Relaxed structures: TiCo2

In TiCo2, every Ti atom was replaced by Nb, Hf or Ta. Each began in the structure of TiCo2, and the atoms and the lattice relaxed within its symmetry.

HfCo2 (Fd-3m), held on the lattice of TiCo2, spin-polarized, relaxed in PBEsol (VASP):
{"group": "Fd-3m", "origin": 2, "cell": {"a": 6.544}, "sites": [["Co", "16c", 0, 0, 0], ["Hf", "8b", 0.125, 0.125, 0.625]]}
